Relaxed structures: CaPb4Se3S2

In CaPb4Se3S2, every Pb atom was replaced by Sr, Sn or Ba. Each began in the structure of CaPb4Se3S2, and the atoms and the lattice relaxed within its symmetry.

CaSr4Se3S2 (Cm), relaxed in PBEsol:
{"group": "Cm", "cell": {"a": 13.484, "b": 6.07, "c": 9.535, "beta": 134.93}, "sites": [["Ca", "2a", 0.4937, 0.5, 0.9963], ["S", "2a", 0.2078, 0.5, 0.8034], ["S", "2a", 0.4995, 0, 0.0009], ["Se", "2a", 0.0968, 0, 0.3895], ["Se", "2a", 0.291, 0, 0.1956], ["Se", "2a", 0.4048, 0.5, 0.611], ["Sr", "2a", 0.0982, 0.5, 0.3972], ["Sr", "2a", 0.2067, 0, 0.8022], ["Sr", "2a", 0.2915, 0.5, 0.1904], ["Sr", "2a", 0.4099, 0, 0.6136]]}

CaSn4Se3S2 (Cm), relaxed in PBEsol:
{"group": "Cm", "cell": {"a": 13.125, "b": 5.861, "c": 9.283, "beta": 134.95}, "sites": [["Ca", "2a", 0.497, 0.5, 0.0045], ["S", "2a", 0.4029, 0.5, 0.1982], ["S", "2a", 0.4971, 0, 0.9961], ["Se", "2a", 0.0949, 0, 0.8005], ["Se", "2a", 0.2024, 0.5, 0.6034], ["Se", "2a", 0.2983, 0, 0.3936], ["Sn", "2a", 0.1081, 0.5, 0.8194], ["Sn", "2a", 0.2028, 0, 0.5992], ["Sn", "2a", 0.2966, 0.5, 0.3925], ["Sn", "2a", 0.3999, 0, 0.1926]]}

CaBa4Se3S2 (Cm), relaxed in PBEsol:
{"group": "Cm", "cell": {"a": 14.117, "b": 6.398, "c": 9.975, "beta": 134.92}, "sites": [["Ba", "2a", 0.0968, 0.5, 0.3949], ["Ba", "2a", 0.2075, 0, 0.801], ["Ba", "2a", 0.2909, 0.5, 0.1912], ["Ba", "2a", 0.4113, 0, 0.6155], ["Ca", "2a", 0.4935, 0.5, 0.9964], ["S", "2a", 0.2167, 0.5, 0.8092], ["S", "2a", 0.4994, 0, 0.0011], ["Se", "2a", 0.0941, 0, 0.3785], ["Se", "2a", 0.2827, 0, 0.1902], ["Se", "2a", 0.4073, 0.5, 0.622]]}

CaBa4Se3S2 (Cm), held on the lattice of CaPb4Se3S2, relaxed in r2SCAN:
{"group": "Cm", "cell": {"a": 13.528, "b": 6.065, "c": 9.572, "beta": 134.96}, "sites": [["Ba", "2a", 0.097, 0.5, 0.8032], ["Ba", "2a", 0.1989, 0, 0.6066], ["Ba", "2a", 0.2974, 0.5, 0.3815], ["Ba", "2a", 0.4093, 0, 0.2042], ["Ca", "2a", 0.4979, 0.5, 0.0039], ["S", "2a", 0.4068, 0.5, 0.1867], ["S", "2a", 0.4974, 0, 0.9975], ["Se", "2a", 0.0925, 0, 0.8148], ["Se", "2a", 0.2198, 0.5, 0.6231], ["Se", "2a", 0.283, 0, 0.3785]]}

CaBa4Se3S2 (Cm), held on the lattice of CaPb4Se3S2, relaxed in PBEsol:
{"group": "Cm", "cell": {"a": 13.369, "b": 5.994, "c": 9.458, "beta": 134.97}, "sites": [["Ba", "2a", 0.0916, 0.5, 0.3933], ["Ba", "2a", 0.205, 0, 0.7953], ["Ba", "2a", 0.2943, 0.5, 0.1974], ["Ba", "2a", 0.4168, 0, 0.6193], ["Ca", "2a", 0.4938, 0.5, 0.9957], ["S", "2a", 0.0001, 0.5, 0.003], ["S", "2a", 0.2203, 0.5, 0.814], ["Se", "2a", 0.0979, 0, 0.3776], ["Se", "2a", 0.2769, 0, 0.1843], ["Se", "2a", 0.4033, 0.5, 0.6201]]}
